Relaxed structures from a DFT study of La on Ga's site in Ga2O3 (R-3c)

They can include metastable forms and reference structures, such as a clean host or a free molecule. Learned potentials proposed many of the starting structures, and made any amorphous part.

A periodic cell (Ga31LaO48), relaxed in r2SCAN:
80
Lattice="-4.9855 -8.6352 0 -9.971 0 0 -4.9855 -2.8784 -8.9624" pbc="T T T"
Ga -14.953 -8.637 -8.673
Ga -9.984 -8.521 -8.702
Ga -12.352 -4.361 -8.702
Ga -7.567 -4.391 -8.701
O -9.176 -7.001 -7.863
O -11.441 -5.822 -7.865
O -9.285 -4.448 -7.863
O -14.059 -10.036 -7.811
O -8.799 -9.7 -7.845
O -11.692 -8.798 -7.831
O -16.611 -8.71 -7.811
O -14.189 -7.163 -7.809
O -6.47 -5.733 -7.831
O -13.963 -4.8 -7.844
O -7.138 -2.773 -7.845
O -11.74 -2.74 -7.832
La -4.981 -2.881 -7.529
Ga -12.456 -7.218 -7.014
Ga -7.46 -7.186 -7.014
Ga -9.987 -2.871 -7.014
Ga -12.532 -10.071 -6.381
Ga -17.406 -10.019 -6.382
Ga -14.925 -5.825 -6.382
Ga -9.968 -5.759 -6.436
O -15.699 -10.205 -5.564
O -10.8 -10.171 -5.555
O -13.225 -8.503 -5.563
O -8.22 -8.475 -5.56
O -15.937 -7.209 -5.562
O -10.944 -7.202 -5.605
O -13.193 -5.918 -5.562
O -8.23 -5.885 -5.606
O -5.734 -4.274 -5.557
O -10.732 -4.194 -5.607
O -8.493 -2.889 -5.56
O -13.374 -2.834 -5.556
Ga -14.954 -8.638 -4.758
Ga -9.982 -8.639 -4.787
Ga -12.457 -4.307 -4.788
Ga -7.467 -4.333 -4.786
Ga -4.984 -2.879 -4.286
Ga -12.458 -7.185 -4.173
Ga -7.487 -7.201 -4.173
Ga -9.959 -2.89 -4.173
O -9.231 -7.319 -3.369
O -11.69 -5.611 -3.37
O -8.981 -4.34 -3.369
O -3.986 -4.292 -3.388
O -6.704 -3.035 -3.386
O -4.258 -1.308 -3.386
O -11.518 -8.622 -3.317
O -6.49 -8.638 -3.332
O -14.2 -7.329 -3.332
O -6.711 -5.667 -3.317
O -11.673 -2.979 -3.317
O -9.214 -1.306 -3.332
Ga -4.948 -5.733 -2.565
Ga -7.472 -1.483 -2.563
Ga -2.529 -1.422 -2.564
Ga -9.967 -5.758 -2.538
Ga -14.954 -8.639 -1.964
Ga -9.995 -8.625 -1.98
Ga -12.438 -4.3 -1.981
Ga -7.469 -4.348 -1.979
O -8.268 -8.782 -1.185
O -13.434 -5.719 -1.186
O -8.202 -2.778 -1.186
O -10.733 -7.062 -1.129
O -8.457 -5.769 -1.127
O -5.727 -4.453 -1.145
O -10.713 -4.447 -1.129
O -3.249 -2.743 -1.143
O -5.97 -1.448 -1.143
O -13.275 -8.746 -0.996
O -5.729 -7.135 -0.995
O -10.898 -1.403 -0.994
Ga -7.551 -7.219 -0.29
Ga -12.442 -7.12 -0.292
Ga -9.91 -2.938 -0.289
Ga -4.982 -2.88 -0.315

A periodic cell (Ga31LaO48, charge +2), relaxed in r2SCAN:
80
Lattice="-4.9855 -8.6352 0 -9.971 0 0 -4.9855 -2.8784 -8.9624" pbc="T T T"
Ga -14.933 -8.543 -8.655
Ga -9.986 -8.52 -8.702
Ga -7.623 -4.386 -8.725
Ga -12.223 -4.265 -8.672
O -8.786 -9.742 -7.885
O -16.619 -8.612 -7.874
O -9.165 -6.999 -7.88
O -11.452 -5.823 -7.875
O -9.309 -4.458 -7.868
O -11.585 -2.621 -7.934
O -14.058 -9.935 -7.791
O -11.692 -8.792 -7.817
O -14.185 -6.895 -7.803
O -6.404 -5.633 -7.82
O -7.266 -2.773 -7.834
La -5.11 -2.878 -7.68
O -13.402 -4.294 -7.052
Ga -12.445 -7.212 -6.977
Ga -7.455 -7.126 -7.012
Ga -9.921 -2.847 -7.015
Ga -17.327 -9.955 -6.563
Ga -12.522 -10.064 -6.358
Ga -9.977 -5.773 -6.441
Ga -14.942 -5.82 -6.236
O -13.272 -3.22 -6.003
O -15.74 -10.219 -5.575
O -10.754 -10.231 -5.598
O -13.246 -8.526 -5.557
O -8.205 -8.533 -5.602
O -15.957 -7.233 -5.555
O -10.94 -7.225 -5.603
O -8.239 -5.909 -5.611
O -10.721 -4.223 -5.595
O -13.214 -6.025 -5.454
O -5.782 -4.251 -5.544
O -8.509 -2.882 -5.547
Ga -9.96 -8.672 -4.836
Ga -7.532 -4.356 -4.763
Ga -14.975 -8.67 -4.747
Ga -12.395 -4.45 -4.723
Ga -7.499 -7.229 -4.174
Ga -9.988 -2.901 -4.183
Ga -5.139 -2.921 -4.226
Ga -12.467 -7.257 -4.135
O -4.254 -1.388 -3.491
O -9.237 -7.359 -3.388
O -4.016 -4.284 -3.444
O -11.729 -3.002 -3.377
O -11.519 -8.676 -3.327
O -6.511 -8.662 -3.33
O -14.226 -7.351 -3.301
O -11.71 -5.661 -3.33
O -6.746 -5.672 -3.32
O -9.015 -4.334 -3.33
O -6.802 -3.036 -3.333
O -9.252 -1.329 -3.305
Ga -4.984 -5.731 -2.582
Ga -2.577 -1.438 -2.615
Ga -9.969 -5.791 -2.547
Ga -7.522 -1.463 -2.515
Ga -14.981 -8.619 -1.979
Ga -10.01 -8.625 -2
Ga -12.477 -4.308 -1.991
Ga -7.501 -4.312 -1.937
O -8.283 -8.792 -1.212
O -10.712 -7.044 -1.165
O -13.475 -5.716 -1.206
O -10.755 -4.452 -1.15
O -5.745 -4.454 -1.161
O -3.247 -2.742 -1.165
O -5.953 -1.463 -1.174
O -8.485 -5.715 -1.093
O -13.281 -8.756 -0.964
O -5.766 -7.152 -0.961
O -8.243 -2.704 -1.033
O -10.877 -1.37 -0.94
Ga -12.421 -7.089 -0.371
Ga -10.012 -2.963 -0.376
Ga -7.605 -7.196 -0.292
Ga -4.988 -2.901 -0.327

A periodic cell (Ga31LaO48, charge +4), relaxed in r2SCAN:
80
Lattice="-4.9855 -8.6352 0 -9.971 0 0 -4.9855 -2.8784 -8.9624" pbc="T T T"
Ga -10.064 -8.582 -8.78
Ga -12.089 -4.352 -8.696
Ga -7.568 -4.314 -8.713
Ga -14.86 -8.573 -8.58
O -8.89 -10.15 -8.135
O -9.209 -7.113 -7.868
O -6.984 -2.706 -7.877
O -14.03 -10.035 -7.769
O -11.689 -8.786 -7.816
O -16.636 -8.741 -7.784
O -14.193 -6.931 -7.786
O -11.439 -5.817 -7.805
O -6.388 -5.639 -7.754
O -9.25 -4.491 -7.842
O -11.689 -2.757 -7.83
La -5.076 -3.375 -7.07
Ga -12.428 -7.226 -6.99
Ga -7.523 -7.198 -7.009
Ga -9.924 -2.914 -6.971
Ga -12.509 -10.079 -6.391
Ga -9.984 -5.796 -6.382
Ga -17.36 -10.13 -6.306
Ga -14.992 -6.094 -6.137
O -8.327 -8.613 -5.709
O -15.665 -10.281 -5.554
O -13.244 -8.493 -5.589
O -16.062 -7.411 -5.552
O -10.984 -7.234 -5.572
O -8.25 -5.963 -5.592
O -13.217 -5.844 -5.645
O -10.707 -4.23 -5.565
O -10.807 -10.301 -5.519
O -13.374 -2.89 -5.504
O -8.446 -2.933 -5.539
O -5.742 -4.511 -5.301
Ga -14.933 -8.736 -4.753
Ga -10.013 -8.702 -4.817
Ga -7.548 -4.415 -4.681
Ga -12.422 -4.339 -4.725
Ga -7.54 -7.256 -4.152
Ga -12.473 -7.213 -4.158
Ga -9.97 -2.918 -4.154
Ga -5.001 -2.908 -4.095
O -6.564 -8.724 -3.388
O -9.265 -7.361 -3.392
O -14.274 -7.307 -3.436
O -4.281 -1.321 -3.367
O -11.559 -8.645 -3.283
O -6.826 -5.711 -3.271
O -11.718 -5.649 -3.346
O -9.007 -4.31 -3.255
O -3.994 -4.314 -3.321
O -6.75 -3.089 -3.298
O -11.677 -3.017 -3.291
O -9.234 -1.311 -3.285
Ga -5.034 -5.745 -2.597
Ga -7.473 -1.518 -2.626
Ga -2.569 -1.481 -2.562
Ga -9.974 -5.791 -2.528
Ga -15.138 -8.593 -2.07
Ga -9.964 -8.641 -1.992
Ga -12.476 -4.311 -1.977
Ga -7.494 -4.322 -1.888
O -8.242 -8.781 -1.173
O -13.184 -8.394 -1.22
O -5.797 -7.046 -1.152
O -5.919 -1.481 -1.176
O -10.614 -7.064 -1.128
O -13.465 -5.69 -1.133
O -10.77 -4.508 -1.073
O -5.754 -4.42 -1.133
O -3.201 -2.74 -1.109
O -8.469 -5.696 -1.03
O -10.875 -1.379 -0.978
O -8.254 -2.536 -0.948
Ga -10.05 -2.965 -0.374
Ga -7.539 -7.203 -0.3
Ga -12.238 -6.852 -0.331
Ga -4.9 -2.934 -0.295
O -13.956 -8.536 -0.025

A periodic cell (Ga31LaO48, charge +4, atomic moments summing to 1.8 μB), relaxed in r2SCAN:
80
Lattice="-4.9855 -8.6352 0 -9.971 0 0 -4.9855 -2.8784 -8.9624" pbc="T T T"
Ga -9.993 -8.409 -8.79
Ga -14.94 -8.656 -8.682
Ga -7.581 -4.458 -8.665
Ga -12.303 -4.283 -8.709
O -8.727 -9.563 -7.855
O -14.116 -7.147 -7.867
O -9.199 -6.967 -7.865
O -11.479 -5.786 -7.87
O -9.305 -4.442 -7.855
O -14.012 -10.063 -7.789
O -11.629 -8.865 -7.831
O -16.591 -8.689 -7.78
O -6.448 -5.787 -7.794
O -11.749 -2.698 -7.799
La -5.058 -2.573 -7.812
O -14.025 -4.647 -7.681
O -7.18 -2.844 -7.749
Ga -12.346 -7.277 -7.015
Ga -7.516 -7.185 -6.994
Ga -9.994 -2.889 -6.984
Ga -17.346 -9.987 -6.377
Ga -14.838 -6.246 -6.386
Ga -9.983 -5.742 -6.429
O -14.738 -4.354 -6.423
Ga -12.546 -10.103 -6.278
O -13.24 -8.531 -5.564
O -8.227 -8.483 -5.558
O -10.917 -7.227 -5.62
O -13.139 -6.031 -5.572
O -8.225 -5.862 -5.6
O -10.758 -4.204 -5.574
O -10.766 -10.272 -5.549
O -15.69 -10.225 -5.539
O -15.978 -7.299 -5.501
O -8.517 -2.918 -5.514
O -13.358 -2.801 -5.485
Ga -9.982 -8.639 -4.792
Ga -12.484 -4.397 -4.789
Ga -14.942 -8.693 -4.687
Ga -7.704 -4.359 -4.608
Ga -12.456 -7.22 -4.159
Ga -7.509 -7.232 -4.134
Ga -10.056 -2.879 -4.141
Ga -4.971 -2.759 -4.142
O -4.09 -4.313 -3.517
O -9.251 -7.302 -3.357
O -11.742 -5.614 -3.353
O -6.745 -5.627 -3.383
O -6.733 -3.067 -3.421
O -4.242 -1.249 -3.354
O -11.519 -8.645 -3.327
O -6.498 -8.649 -3.293
O -14.211 -7.341 -3.325
O -9.055 -4.285 -3.26
O -11.757 -2.972 -3.304
O -9.234 -1.328 -3.284
Ga -4.986 -5.735 -2.616
Ga -7.482 -1.485 -2.576
Ga -10.018 -5.767 -2.532
Ga -2.534 -1.398 -2.502
Ga -14.962 -8.628 -1.977
Ga -9.99 -8.606 -1.971
Ga -12.464 -4.29 -1.981
Ga -7.515 -4.313 -1.878
O -13.481 -5.693 -1.214
O -5.75 -4.397 -1.183
O -6 -1.427 -1.175
O -8.278 -8.781 -1.133
O -10.724 -7.055 -1.112
O -8.479 -5.754 -1.115
O -10.755 -4.469 -1.113
O -8.244 -2.701 -1.069
O -3.272 -2.74 -1.141
O -5.762 -7.114 -1.008
O -13.33 -8.698 -0.906
O -10.905 -1.372 -0.917
Ga -12.429 -7.082 -0.35
Ga -7.588 -7.203 -0.32
Ga -10.004 -2.953 -0.321
Ga -5.007 -2.827 -0.317

A periodic cell (Ga31LaO48, charge +1, atomic moments summing to 0.9 μB), relaxed in r2SCAN:
80
Lattice="-4.9855 -8.6352 0 -9.971 0 0 -4.9855 -2.8784 -8.9624" pbc="T T T"
Ga -14.966 -8.643 -8.707
Ga -9.991 -8.517 -8.704
Ga -12.313 -4.363 -8.733
Ga -7.57 -4.375 -8.71
O -9.176 -6.996 -7.869
O -11.434 -5.814 -7.867
O -9.275 -4.431 -7.866
O -7.12 -2.729 -7.852
O -14.049 -10.026 -7.821
O -8.824 -9.712 -7.839
O -11.703 -8.777 -7.842
O -16.627 -8.711 -7.818
O -14.191 -7.136 -7.801
O -6.457 -5.72 -7.834
O -13.93 -4.876 -7.835
O -11.746 -2.741 -7.84
La -4.963 -2.947 -7.502
Ga -12.432 -7.209 -6.997
Ga -7.471 -7.175 -7.013
Ga -9.992 -2.864 -7.007
Ga -17.409 -10.019 -6.374
Ga -12.523 -10.05 -6.383
Ga -9.961 -5.753 -6.433
Ga -14.951 -5.849 -6.326
O -15.699 -10.205 -5.572
O -10.784 -10.177 -5.582
O -13.231 -8.496 -5.569
O -8.222 -8.475 -5.57
O -15.947 -7.235 -5.563
O -10.94 -7.197 -5.602
O -13.198 -5.921 -5.565
O -8.226 -5.883 -5.609
O -5.737 -4.279 -5.558
O -10.728 -4.192 -5.608
O -8.485 -2.879 -5.576
O -13.372 -2.847 -5.566
Ga -9.974 -8.638 -4.794
Ga -12.451 -4.316 -4.785
Ga -7.476 -4.326 -4.787
Ga -14.953 -8.65 -4.746
Ga -4.981 -2.883 -4.278
Ga -12.458 -7.189 -4.171
Ga -7.487 -7.204 -4.171
Ga -9.961 -2.889 -4.18
O -9.228 -7.323 -3.369
O -11.695 -5.614 -3.372
O -8.982 -4.332 -3.372
O -3.99 -4.297 -3.39
O -6.706 -3.031 -3.396
O -4.256 -1.311 -3.396
O -11.515 -8.632 -3.336
O -6.492 -8.64 -3.328
O -14.198 -7.33 -3.331
O -6.714 -5.665 -3.328
O -11.675 -2.98 -3.324
O -9.218 -1.309 -3.329
Ga -9.968 -5.758 -2.566
Ga -4.956 -5.735 -2.564
Ga -7.472 -1.484 -2.579
Ga -2.534 -1.425 -2.575
Ga -14.955 -8.628 -1.965
Ga -9.986 -8.628 -1.989
Ga -12.453 -4.306 -1.989
Ga -7.466 -4.34 -1.987
O -8.26 -8.774 -1.179
O -13.438 -5.722 -1.177
O -5.73 -4.445 -1.153
O -8.211 -2.776 -1.179
O -5.957 -1.454 -1.164
O -10.735 -7.066 -1.137
O -8.471 -5.752 -1.134
O -10.725 -4.458 -1.135
O -3.24 -2.74 -1.149
O -13.277 -8.759 -0.987
O -5.728 -7.117 -1.008
O -10.897 -1.387 -0.981
Ga -7.54 -7.19 -0.32
Ga -12.448 -7.129 -0.307
Ga -9.949 -2.937 -0.345
Ga -4.97 -2.884 -0.325

A periodic cell (Ga31LaO48, charge +3, atomic moments summing to 0.9 μB), relaxed in r2SCAN:
80
Lattice="-4.9855 -8.6352 0 -9.971 0 0 -4.9855 -2.8784 -8.9624" pbc="T T T"
Ga -7.629 -4.394 -8.775
Ga -14.927 -8.54 -8.706
Ga -9.97 -8.52 -8.704
Ga -12.229 -4.249 -8.688
O -8.778 -9.792 -7.9
O -9.151 -7.011 -7.88
O -11.445 -5.806 -7.877
O -9.283 -4.475 -7.867
O -7.377 -2.656 -7.886
O -11.56 -2.623 -7.932
O -11.7 -8.8 -7.825
O -16.572 -8.626 -7.848
O -14.195 -6.92 -7.811
O -6.415 -5.606 -7.812
O -14.054 -10.018 -7.745
La -5.179 -2.86 -7.637
O -13.452 -4.251 -7.103
Ga -12.438 -7.201 -7.006
Ga -7.44 -7.115 -7.012
Ga -9.959 -2.935 -6.955
Ga -17.315 -9.96 -6.573
Ga -9.97 -5.797 -6.442
Ga -12.528 -10.027 -6.275
Ga -14.945 -5.828 -6.233
O -13.282 -3.226 -6.029
O -15.729 -10.227 -5.575
O -10.772 -10.239 -5.594
O -13.28 -8.504 -5.564
O -8.198 -8.54 -5.611
O -10.949 -7.243 -5.62
O -8.237 -5.917 -5.61
O -10.713 -4.243 -5.589
O -15.962 -7.228 -5.549
O -13.211 -6.016 -5.482
O -5.788 -4.249 -5.546
O -8.5 -2.888 -5.542
Ga -9.951 -8.674 -4.847
Ga -7.535 -4.373 -4.752
Ga -14.996 -8.668 -4.739
Ga -12.406 -4.44 -4.734
Ga -12.481 -7.255 -4.151
Ga -7.497 -7.227 -4.176
Ga -9.981 -2.902 -4.165
Ga -5.142 -2.934 -4.225
O -4.271 -1.389 -3.519
O -9.239 -7.361 -3.395
O -11.719 -5.65 -3.352
O -4.011 -4.281 -3.448
O -11.729 -2.997 -3.38
O -11.527 -8.666 -3.32
O -6.51 -8.666 -3.327
O -14.233 -7.353 -3.306
O -6.747 -5.681 -3.294
O -9.006 -4.343 -3.334
O -6.799 -3.037 -3.327
O -9.248 -1.329 -3.307
Ga -2.605 -1.435 -2.662
Ga -9.986 -5.791 -2.581
Ga -4.964 -5.723 -2.591
Ga -7.521 -1.461 -2.511
Ga -14.963 -8.637 -1.985
Ga -10.022 -8.617 -2.007
Ga -12.469 -4.302 -1.994
Ga -7.495 -4.296 -1.941
O -8.277 -8.778 -1.242
O -10.707 -7.027 -1.167
O -13.464 -5.71 -1.207
O -5.742 -4.465 -1.152
O -10.746 -4.438 -1.158
O -3.254 -2.733 -1.185
O -5.948 -1.461 -1.171
O -8.488 -5.715 -1.086
O -13.275 -8.76 -0.962
O -5.717 -7.166 -0.954
O -8.245 -2.707 -1.035
O -10.861 -1.329 -0.874
Ga -7.523 -7.166 -0.432
Ga -12.43 -7.107 -0.388
Ga -10.008 -2.943 -0.365
Ga -4.992 -2.907 -0.318

A periodic cell (Ga75LaO114), relaxed in r2SCAN:
190
Lattice="7.4783 10.0743 4.4812 12.4638 -1.4392 -4.4812 -4.9855 11.5135 -4.4812" pbc="T T T"
O 8.457 8.142 -7.849
O 5.31 10.19 -7.849
O 8.657 11.89 -7.849
La 7.474 10.073 -7.519
Ga 7.494 7.13 -6.374
Ga 4.915 11.528 -6.374
Ga 10.014 11.563 -6.375
O 9.221 4.426 -5.586
O 6.484 5.727 -5.585
O 11.485 5.759 -5.608
O 9.233 7.035 -5.57
O 4.222 7.061 -5.603
O 6.718 8.688 -5.556
O 1.733 8.759 -5.608
O 11.71 8.764 -5.604
O 3.964 10.069 -5.57
O 9.053 10.111 -5.557
O 1.711 11.385 -5.586
O 6.653 11.423 -5.556
O 11.734 11.389 -5.586
O 4.207 13.104 -5.586
O 9.226 13.116 -5.57
O 6.493 14.397 -5.603
O 11.492 14.41 -5.587
O 9.207 15.704 -5.608
Ga 7.484 4.308 -4.765
Ga 12.471 4.359 -4.782
Ga 0.027 8.604 -4.781
Ga 4.985 8.623 -4.768
Ga 9.976 8.642 -4.768
Ga 2.478 12.948 -4.766
Ga 7.465 12.956 -4.768
Ga 12.463 12.965 -4.766
Ga 9.926 17.258 -4.781
Ga 7.475 10.074 -4.271
Ga 12.443 1.567 -4.218
Ga 4.982 5.748 -4.183
Ga 9.967 5.756 -4.178
Ga -2.376 10.026 -4.217
Ga 2.489 10.075 -4.178
Ga 12.466 10.079 -4.183
Ga 4.976 14.395 -4.183
Ga 9.969 14.392 -4.179
Ga 12.358 18.629 -4.218
O 8.228 3.02 -3.354
O 13.234 3.086 -3.37
O 5.964 4.314 -3.355
O 10.948 4.316 -3.365
O 3.248 5.63 -3.364
O 8.227 5.632 -3.355
O 13.215 5.653 -3.368
O 0.776 7.314 -3.368
O 10.723 7.327 -3.357
O -1.456 8.581 -3.37
O 3.472 8.634 -3.357
O 8.458 8.648 -3.362
O 13.437 8.635 -3.365
O 0.753 9.946 -3.364
O 5.749 9.936 -3.361
O 3.253 11.643 -3.355
O 8.219 11.638 -3.362
O 13.219 11.645 -3.355
O 0.989 12.949 -3.354
O 10.945 12.946 -3.355
O 3.243 14.263 -3.355
O 8.23 14.261 -3.357
O 13.208 14.253 -3.354
O 5.74 15.957 -3.364
O 10.725 15.96 -3.364
O 8.434 17.255 -3.368
O 10.647 18.555 -3.37
O 8.348 0.078 -3.325
O 10.729 1.293 -3.349
O 5.727 7.309 -3.339
O 10.743 9.943 -3.339
O -1.756 11.647 -3.349
O 5.955 12.97 -3.339
O -1.618 14.316 -3.325
O 15.695 15.828 -3.325
O 13.452 17.282 -3.348
Ga 4.972 2.892 -2.528
Ga 9.967 2.879 -2.531
Ga 14.97 2.887 -2.541
Ga -2.496 7.177 -2.541
Ga 2.5 7.2 -2.533
Ga 7.476 7.211 -2.545
Ga 12.451 7.203 -2.534
Ga -0.002 11.514 -2.531
Ga 4.995 11.505 -2.544
Ga 9.954 11.506 -2.545
Ga 14.946 11.497 -2.528
Ga 2.508 15.833 -2.528
Ga 7.473 15.819 -2.533
Ga 12.46 15.829 -2.531
Ga 9.951 20.158 -2.541
Ga 4.976 0.009 -1.951
Ga 2.502 4.343 -1.965
Ga 12.456 4.325 -1.951
Ga 0.006 8.635 -1.95
Ga 14.925 8.633 -1.965
Ga 17.44 12.942 -1.95
Ga 4.998 17.247 -1.964
Ga 9.963 17.262 -1.95
Ga 7.475 4.329 -1.942
Ga 4.99 8.638 -1.95
Ga 9.96 8.64 -1.95
Ga 2.5 12.946 -1.942
Ga 7.474 12.944 -1.95
Ga 12.45 12.946 -1.942
Ga 0.008 17.27 -1.95
O 1.516 2.916 -1.177
O 16.653 8.492 -1.176
O 4.255 18.814 -1.177
O 4.235 1.579 -1.116
O 6.499 2.883 -1.115
O -0.753 4.204 -1.13
O 4.233 4.203 -1.128
O 9.211 4.193 -1.122
O 1.742 5.901 -1.126
O 6.719 5.897 -1.114
O 11.697 5.885 -1.128
O 16.673 5.883 -1.129
O 4.008 7.205 -1.114
O 8.984 7.204 -1.117
O 13.955 7.195 -1.126
O 1.737 8.511 -1.128
O 6.721 8.506 -1.111
O 11.693 8.505 -1.115
O 4.235 10.202 -1.118
O 9.209 10.204 -1.111
O 14.18 10.202 -1.128
O 1.514 11.512 -1.121
O 6.495 11.511 -1.111
O 11.47 11.507 -1.115
O 16.452 11.516 -1.116
O 4.236 12.817 -1.115
O 9.206 12.815 -1.118
O 14.19 12.823 -1.115
O 1.736 14.514 -1.115
O 6.724 14.511 -1.115
O 11.7 14.517 -1.121
O 4.012 15.817 -1.128
O 8.991 15.825 -1.128
O 1.738 17.127 -1.116
O 6.727 17.125 -1.126
O 6.505 20.135 -1.129
Ga 2.528 1.522 -0.289
Ga 4.984 5.769 -0.296
Ga 9.965 5.76 -0.303
Ga 2.494 10.075 -0.303
Ga 7.475 10.074 -0.306
Ga 12.448 10.068 -0.296
Ga 17.355 10.066 -0.288
Ga 4.993 14.384 -0.296
Ga 9.965 14.386 -0.303
Ga 2.542 18.634 -0.287
Ga 5.038 2.906 0.299
Ga 2.489 7.199 0.291
Ga 7.478 7.194 0.294
Ga 12.458 7.193 0.291
Ga 4.98 11.511 0.293
Ga 9.967 11.516 0.293
Ga 14.901 11.548 0.299
Ga 2.486 15.768 0.299
Ga 7.478 15.829 0.291
O 5.77 4.479 1.119
O 3.484 5.772 1.121
O 8.46 5.754 1.112
O 5.751 7.093 1.147
O 10.729 7.06 1.104
O 3.238 8.763 1.104
O 8.229 8.769 1.136
O 13.196 8.769 1.12
O 5.968 10.074 1.136
O 10.919 10.071 1.146
O 3.242 11.381 1.113
O 8.229 11.379 1.136
O 13.173 11.394 1.119
O 5.756 13.058 1.147
O 10.724 13.087 1.112
O 3.483 14.348 1.119
O 8.458 14.399 1.104
O 5.744 15.682 1.121
Ga 9.963 8.611 1.94
Ga 4.964 8.651 1.94
Ga 7.499 12.96 1.94
Ga 7.475 10.074 2.509
O 6.54 8.668 3.48
O 9.16 9.967 3.48
O 6.725 11.586 3.48

A periodic cell (Ga75LaO114, charge +2), relaxed in r2SCAN:
190
Lattice="7.4783 10.0743 4.4812 12.4638 -1.4392 -4.4812 -4.9855 11.5135 -4.4812" pbc="T T T"
O 8.684 11.865 -7.899
O 5.23 10.189 -7.847
La 7.368 10.11 -7.686
O 9.04 8.671 -7.086
Ga 10.136 11.654 -6.576
Ga 4.927 11.538 -6.364
Ga 7.499 7.137 -6.24
O 9.192 9.718 -6.022
O 9.213 4.433 -5.605
O 6.484 5.723 -5.584
O 11.503 5.776 -5.608
O 4.236 7.069 -5.641
O 6.715 8.725 -5.562
O 1.754 8.774 -5.625
O 11.746 8.761 -5.603
O 3.975 10.085 -5.571
O 1.728 11.41 -5.592
O 6.718 11.372 -5.604
O 11.735 11.406 -5.608
O 4.233 13.113 -5.581
O 9.259 13.071 -5.618
O 6.512 14.387 -5.609
O 11.498 14.418 -5.608
O 9.212 15.697 -5.62
O 9.237 6.957 -5.466
Ga 7.488 4.3 -4.754
Ga 12.491 4.375 -4.792
Ga 0.064 8.611 -4.793
Ga 4.954 8.617 -4.775
Ga 7.5 12.932 -4.809
Ga 2.497 12.971 -4.765
Ga 12.488 12.988 -4.777
Ga 9.917 17.262 -4.795
Ga 10.07 8.522 -4.69
Ga 12.453 1.582 -4.241
Ga 4.984 5.751 -4.182
Ga 7.368 10.04 -4.214
Ga -2.225 10.148 -4.21
Ga 2.508 10.102 -4.191
Ga 12.471 10.096 -4.194
Ga 5.013 14.409 -4.181
Ga 9.988 14.393 -4.199
Ga 12.323 18.64 -4.239
Ga 9.966 5.706 -4.135
O 8.267 11.572 -3.477
O -1.573 11.78 -3.455
O 8.241 3.025 -3.358
O 13.238 3.089 -3.384
O 5.974 4.326 -3.364
O 10.958 4.295 -3.362
O 3.25 5.655 -3.39
O 13.22 5.659 -3.37
O 0.788 7.331 -3.384
O 5.738 7.324 -3.357
O -1.435 8.617 -3.383
O 3.477 8.647 -3.371
O 8.463 8.658 -3.407
O 13.434 8.657 -3.369
O 10.714 9.941 -3.409
O 0.78 9.964 -3.374
O 3.261 11.671 -3.353
O 13.221 11.674 -3.376
O 1.03 13.008 -3.36
O 5.988 12.954 -3.36
O 10.965 12.962 -3.37
O 8.244 14.244 -3.381
O 13.245 14.308 -3.361
O -1.61 14.397 -3.4
O 5.739 15.978 -3.353
O 10.751 15.976 -3.393
O 8.433 17.26 -3.387
O 10.636 18.562 -3.384
O 8.342 0.104 -3.336
O 10.749 1.276 -3.345
O 8.223 5.626 -3.329
O 10.731 7.296 -3.306
O 5.702 9.95 -3.348
O 3.285 14.294 -3.344
O 15.727 16.102 -3.322
O 13.537 17.377 -3.345
Ga 4.972 2.912 -2.566
Ga 14.969 2.938 -2.56
Ga 2.509 7.219 -2.552
Ga 9.962 11.514 -2.571
Ga 7.477 15.825 -2.557
Ga 9.959 20.176 -2.55
Ga 9.971 2.866 -2.525
Ga -2.453 7.213 -2.507
Ga 7.476 7.215 -2.538
Ga 12.477 7.209 -2.52
Ga 0.089 11.546 -2.536
Ga 4.986 11.538 -2.525
Ga 14.949 11.531 -2.543
Ga 2.519 15.849 -2.536
Ga 12.476 15.861 -2.538
Ga 5.012 0.043 -1.975
Ga 12.452 4.331 -1.952
Ga 2.522 4.378 -2.001
Ga 0.033 8.648 -1.965
Ga 14.92 8.661 -1.977
Ga 7.467 12.978 -1.967
Ga 12.449 12.966 -1.954
Ga 17.449 12.961 -1.953
Ga -0.006 17.278 -1.986
Ga 9.963 17.273 -1.975
Ga 7.492 4.344 -1.933
Ga 9.966 8.646 -1.918
Ga 4.984 8.659 -1.947
Ga 2.523 12.993 -1.944
Ga 5.004 17.307 -1.928
O 4.263 1.627 -1.172
O 1.516 2.95 -1.214
O 4.25 4.233 -1.162
O 16.666 8.498 -1.198
O 9.201 12.816 -1.162
O 8.99 15.838 -1.162
O 6.545 20.157 -1.158
O 6.523 2.903 -1.125
O -0.744 4.218 -1.14
O 9.226 4.205 -1.11
O 1.754 5.921 -1.142
O 6.732 5.919 -1.104
O 11.705 5.896 -1.113
O 16.689 5.899 -1.139
O 4.017 7.227 -1.123
O 8.985 7.217 -1.106
O 13.962 7.211 -1.134
O 1.755 8.53 -1.141
O 6.73 8.529 -1.124
O 11.696 8.521 -1.111
O 4.241 10.232 -1.11
O 9.208 10.214 -1.131
O 14.185 10.225 -1.146
O 6.511 11.534 -1.13
O 11.468 11.51 -1.146
O 16.454 11.537 -1.134
O 1.529 11.55 -1.126
O 14.187 12.836 -1.128
O 4.25 12.856 -1.109
O 6.718 14.541 -1.132
O 11.704 14.535 -1.139
O 1.759 14.553 -1.117
O 4.006 15.894 -1.079
O 1.714 17.128 -1.122
O 6.734 17.155 -1.131
O 4.24 18.913 -1.023
Ga 2.551 1.574 -0.385
Ga 2.466 18.622 -0.371
Ga 4.989 5.791 -0.32
Ga 9.974 5.767 -0.285
Ga 2.493 10.1 -0.313
Ga 7.477 10.098 -0.326
Ga 12.461 10.087 -0.312
Ga 17.333 10.09 -0.299
Ga 4.995 14.427 -0.294
Ga 9.963 14.4 -0.343
Ga 5.073 2.94 0.262
Ga 2.485 7.225 0.269
Ga 7.482 7.219 0.294
Ga 12.457 7.211 0.302
Ga 4.983 11.542 0.297
Ga 9.978 11.53 0.267
Ga 14.901 11.565 0.288
Ga 2.512 15.849 0.317
Ga 7.481 15.855 0.272
O 5.784 4.513 1.102
O 3.494 5.808 1.105
O 10.72 7.084 1.144
O 3.22 8.789 1.086
O 13.204 8.789 1.108
O 5.977 10.092 1.132
O 10.918 10.099 1.145
O 3.244 11.412 1.101
O 8.235 11.4 1.127
O 13.174 11.412 1.09
O 5.761 13.085 1.144
O 10.721 13.111 1.07
O 3.483 14.417 1.122
O 8.467 14.429 1.068
O 5.747 15.72 1.119
O 8.471 5.806 1.161
O 5.766 7.134 1.163
O 8.239 8.789 1.155
Ga 4.927 8.679 1.89
Ga 9.976 8.652 1.944
Ga 7.516 13.008 1.898
Ga 7.488 10.108 2.475
O 9.176 9.991 3.508
O 6.727 11.58 3.496
O 6.611 8.727 3.551
